Computed properties of Zr5Au4Co (P4/mmm)

Zr5Au4Co was modelled from Ti5Rh4Co (P4/mmm) by replacing Ti by Zr, then replacing Rh by Au.

Method
VASP relaxed the cell in PBEsol, with PBE PAW potentials (Co, Zr_sv, Au), a 450 eV cutoff, Gaussian smearing of 0.1 eV. That geometry also served for r2SCAN (GPAW). A copy was also relaxed with the machine-learned potential SevenNet-l3i5.

Computing times, on virtual CPUs of a shared Intel Xeon server
Method | k-points | One run
PBEsol (VASP) | 9×9×2 | not given
r2SCAN (GPAW) | 9×9×2 | 13 min on 8 CPUs
SevenNet-l3i5 | n/a | under 1 s on 1 CPU
One run is the wall time to compute the 10-atom cell from scratch, at fixed geometry with those k-points, plus any analysis of its bands, orbitals and charges, which differs between methods.

The cell's proportions changed by 26% as it relaxed. The density of states is a broadened average over interpolated bands, and can be 20% or more from the value at the Fermi level itself. The spins were started parallel, and another order may lie lower.

Structure
The crystal is tetragonal, P4/mmm (No. 123), with a = 3.076 Å, c = 19.336 Å. Its sites are Zr 1a (0, 0, 0), 2g (0, 0, 0.2073), 2g (0, 0, 0.4161); Co 1d (1/2, 1/2, 1/2); Au 2h (1/2, 1/2, 0.1040), 2h (1/2, 1/2, 0.3112).

Properties
Property | PBEsol | SevenNet-l3i5 | r2SCAN
Formation energy (eV/atom) | −0.489 | −0.443 | n/a
Spin moment per atom (μB) | 0.08 | n/a | 0.21
Volume per atom (Å³) | 18.30 | 19.39 | n/a
Density of states at E_F (states/eV per atom) | 1.02 | n/a | 0.82

It has no band gap in PBEsol. In Quantum ESPRESSO, PBEsol converged to another spin state.

Stability
At 0 K, SevenNet-l3i5 finds it unstable against strain.